Tetragonal LiBaScSb2 from first principles

This crystal was modelled from LiBaScP2 (I-4m2) by replacing P by Sb.

How was it computed?
r2SCAN: meta-GGA DFT (VASP), gave the structure
HSE06: hybrid DFT (VASP), relaxed for itself

Computing times, on virtual CPUs of a shared Intel Xeon server
Method | k-points | One run
r2SCAN (VASP) | 7×7×7 | not given
MS2 (GPAW) | 7×7×7 | 15 min on 2 CPUs
TASK (VASP) | 7×7×7 | not given
HSE06 (VASP) | 4×4×4 | not given
r2SCAN0 (VASP) | 4×4×4 | not given
One run is the wall time to compute the 5-atom cell from scratch, at fixed geometry with those k-points, plus any analysis of its bands, orbitals and charges, which differs between methods. Semilocal runs correct the energies, forces and stresses of HSE06 (VASP) and r2SCAN0 (VASP) for a coarse k-mesh, and a single run's time leaves them out.

Spin-orbit coupling is left out of the gap, though the crystal holds Sb. A mobility here is the drift mobility that phonons alone allow, with no impurities, defects or alloy disorder; a Hall mobility can be 0.6 to 2 times that. It is from the Boltzmann equation at the r2SCAN geometry, with bands fitted to a separate HSE06 run and spin–orbit coupling added. The phonons and couplings are PBEsol's, as the program for them takes no meta-GGA. The phonons are adjusted to match the speeds of sound and zone-centre vibrations of r2SCAN (VASP), and PBEsol's permittivity is lowered by a rule tuned to measured ones. In tests with r2SCAN the mobility was 0.7 to 1.2 times the highest measured one for the purest crystals (Si, Ge, GaAs and InP). Across 33 crystals this ratio was typically 1.3, as it was with PBEsol, and between 0.8 and 5 in four cases out of five. A change of under about 10% can be numerical. The HSE06 k-mesh is coarse, which can put its gap about 0.05 eV off.

Where are the atoms?
The crystal is tetragonal (I-4m2). Its primitive cell in POSCAR format:
LiBaScSb2
1.0
0 -4.6065 0
-4.6065 0 0
2.3032 -2.3032 -7.1669
Li Sb Sc Ba
1 2 1 1
Direct
0 0 0
0.6154 0.8846 0.7692
0.8846 0.6154 0.2308
0.5 0.5 0
0.25 0.25 0.5

What does the calculation predict?
Property | r2SCAN | HSE06
Band gap (eV) | 0.53 | 0.67
Formation energy (eV/atom) | −1.099 | −1.064
Volume per atom (Å³) | 30.42 | 30.06
Electron mobility at 300 K (mean over directions), in cm²/(V s) | 115.8 | n/a

In r2SCAN the gap is indirect; the valence edge is mainly Sb p and Sc d; the conduction edge is mainly Sc d. r2SCAN0 typically makes a semiconductor's gap 0.7 eV too wide. The hybrid r2SCAN0 in the program VASP disagrees on the band gap, giving 1.49 eV. Local-orbital LDA in the program SIESTA disagrees on the band gap, giving 0.06 eV.

What is known of its stability?
At 0 K, r2SCAN finds no imaginary vibration at the zone centre.